NaTlSe2S (Cm)

NaTlSe2S was modelled from NaTlS3 (Cm) by replacing 66.7% of the S by Se in an ordered pattern.

Method
We optimised the atoms and lattice with plane-wave r2SCAN in our DFT code, keeping the symmetry. For comparison we relaxed it with the hybrid HSE06 (our DFT code) and PBEsol (our DFT code).

Computing times, on virtual CPUs of a shared AMD EPYC server
Method | k-points | One run
r2SCAN (our DFT code) | 5×5×7 | 65 s on 1 CPU
r2SCAN (VASP) | 5×5×7 | not given
PBEsol (our DFT code) | 5×5×7 | 35 s on 1 CPU
rSCAN (GPAW) | 5×5×7 | not given
HSE06 (our DFT code) | 3×3×4 | 46 s on 1 CPU
HSEsol (VASP) | 3×3×4 | not given
RPA@r2SCAN (VASP) | n/a | not given
One run is the wall time to compute the 5-atom cell from scratch, at fixed geometry with those k-points, plus any analysis of its bands, orbitals and charges, which differs between methods. Semilocal runs correct the energies, forces and stresses of HSE06 (our DFT code) and HSEsol (VASP) for a coarse k-mesh, and a single run's time leaves them out. The RPA's time for a cell covers about twenty starts of its program, on the primitive cell and several k-meshes, which count as one run.

Spin-orbit coupling is left out of the properties listed below, though the crystal holds Tl. The formation energy's elemental references include the S8 molecule. The HSE06 k-mesh is coarse, which can put its gap about 0.1 eV off.

Properties
Property | Method and value
Band gap (eV) | r2SCAN gives 1.00, HSE06 gives 1.51, PBEsol gives 0.60
Formation energy (eV/atom) | r2SCAN gives −0.505, HSE06 gives −0.459, PBEsol gives −0.391
Volume per atom (Å³) | r2SCAN gives 28.46, HSE06 gives 29.52, PBEsol gives 26.43
Bulk modulus (GPa) | PBEsol gives 23
Harmonic-mean electron mass (m_e) | r2SCAN gives 0.335, HSE06 gives 0.342, PBEsol gives 0.252
Harmonic-mean hole mass (m_e) | PBEsol gives 0.41

In r2SCAN the gap is indirect; the valence edge is mainly Se p and S p. The hybrid HSEsol in the program VASP disagrees on the harmonic-mean hole mass, giving 0.62 m_e. LAK in the program VASP has no result, as its relaxation didn't settle in 14 steps.

Stability
At 0 K, PBEsol finds no imaginary vibration at the zone centre. The RPA's numerical error is about 5 meV per atom in a crystal with a clear gap and 15 in one without, or at times three times that, so it doesn't resolve smaller differences. In RPA@r2SCAN (VASP), at the r2SCAN geometry, this crystal's formation energy from the elements is −0.537 eV/atom.

Structure
The crystal is monoclinic (Cm). Its primitive cell in fractional coordinates:
a, b, c = 5.812, 5.812, 4.529 Å; α, β, γ = 104.34°, 104.34°, 79.21°
Na 0.0055 0.0055 0.0329
S 0.2629 0.2629 0.6233
Se 0.4785 0.9884 0.895
Se 0.9884 0.4785 0.895
Tl 0.5531 0.5531 0.3311

Na has 2 S at 2.92 to 3.39 and 4 Se at 2.95 to 2.99 Å; Tl has 2 S at 3.27 to 3.42 and 6 Se at 3.17 to 3.48 Å.